Crystal record: Pb3Zr2Se7 (I4/mmm)

This crystal was built from Pb3Zr2Te7 (I4/mmm; itself made from Ba3Zr2S7 by substitution) by replacing Te by Se.

Method
The geometry is from PBEsol (420 eV cutoff) under symmetry constraints. Single-point runs followed with r2SCAN. Values from the machine-learned potential PET-OMat-S follow a separate relaxation.

Computing times, on virtual CPUs of a shared Intel Xeon (Granite Rapids) server
Method | k-points | One run
PBEsol | 5×5×5 | 2.5 min on 1 CPU
r2SCAN | 5×5×5 | 1.7 min on 1 CPU
PET-OMat-S | n/a | under 1 s on 1 CPU
One run is the wall time to compute the 12-atom cell from scratch, at fixed geometry with those k-points, plus any analysis of its bands, orbitals and charges, which differs between methods.

A machine-learned potential finds that this structure, once disturbed, distorts and gains at least 157 meV per atom. Spin-orbit coupling is left out of the properties listed below, though the crystal holds Pb.

Structure
The crystal is tetragonal (I4/mmm). Its primitive cell in extended XYZ format, in Å:
12
Lattice="0 -5.1844 0 -5.1844 0 0 2.5922 -2.5922 -12.3065" pbc="T T T"
Zr -2.592 -2.592 -2.687
Zr 0 -5.184 -9.619
Se -2.592 -5.184 -9.963
Se 0 -2.592 -9.963
Se -2.592 -2.592 0
Se -2.592 -2.592 -5.206
Se 0 -2.592 -2.344
Se -2.592 -5.184 -2.344
Se 0 -5.184 -7.1
Pb -2.592 -2.592 -8.105
Pb 0 -5.184 -4.201
Pb 0 0 0

Zr has 6 Se at 2.52 to 2.69 Å.

Properties
Method | Band gap (eV) | Formation energy (eV/atom) | Volume per atom (Å³)
PBEsol | 0.00 | −0.675 | 27.56
PET-OMat-S | n/a | −0.700 | 28.97
r2SCAN | 0.17 | n/a | n/a

It has no band gap in PBEsol.

Stability
At 0 K, PET-OMat-S finds it unstable, with imaginary vibration at the zone centre (down to 88i cm⁻¹).